Crystal record: Cd4BiTeSBr (I-4m2)

This crystal was modelled from Ca4BiTe2Br (I4/mmm) by replacing 50% of the Te by S in an ordered pattern, then replacing Ca by Cd.

r2SCAN: meta-GGA DFT (our DFT code), gave the structure
PBEsol: plane-wave DFT (VASP), relaxed for itself
MACE-MPA-0: machine-learned potential, relaxed for itself
rVV10: plane-wave DFT (our DFT code), relaxed for itself

Computing times, on virtual CPUs of a shared AMD EPYC server
Method | k-points | One run
r2SCAN (our DFT code) | 8×8×8 | 2.2 min on 1 CPU
r2SCAN (GPAW) | 8×8×8 | not given
PBEsol (VASP) | 8×8×8 | not given
rVV10 (our DFT code) | 8×8×8 | 72 s on 2 CPUs
r2SCAN+SOC (our DFT code) | 8×8×8 | 2.5 min on 2 CPUs
HSE06 (VASP) | 4×4×4 | not given
MACE-MPA-0 | n/a | under 1 s on 1 CPU
One run is the wall time to compute the 8-atom cell from scratch, at fixed geometry with those k-points, plus any analysis of its bands, orbitals and charges, which differs between methods.

A machine-learned potential finds that this structure, once disturbed, distorts and gains at least 82 meV per atom. The formation energy's elemental references include the Br2 molecule and the S8 molecule. The density of states is a broadened average over interpolated bands, and can be 20% or more from the value at the Fermi level itself.

Property | r2SCAN | PBEsol | MACE-MPA-0 | rVV10
Formation energy (eV/atom) | −0.399 | −0.265 | −0.307 | −0.349
Volume per atom (Å³) | 26.27 | 25.37 | 27.10 | 27.33
Density of states at E_F (states/eV per atom) | 0.24 | 0.33 | n/a | 0.38

It has no band gap in r2SCAN. The hybrid HSE06 in our DFT code has no result, as it relaxes the crystal to another structure.

At 0 K, MACE-MPA-0 finds it unstable, with imaginary vibration at the zone centre (down to 67i cm⁻¹).

The crystal is tetragonal (I-4m2). Its primitive cell in extended XYZ format, in Å:
8
Lattice="-2.9507 2.9507 6.0337 2.9507 -2.9507 6.0337 2.9507 2.9507 -6.0337" pbc="T T T"
Cd 0 2.951 0.339
Cd 0 2.951 5.695
Cd 0 0 2.963
Cd 0 0 9.104
Br 0 0 6.034
S 0 2.951 3.017
Te 2.951 0 3.017
Bi 0 0 0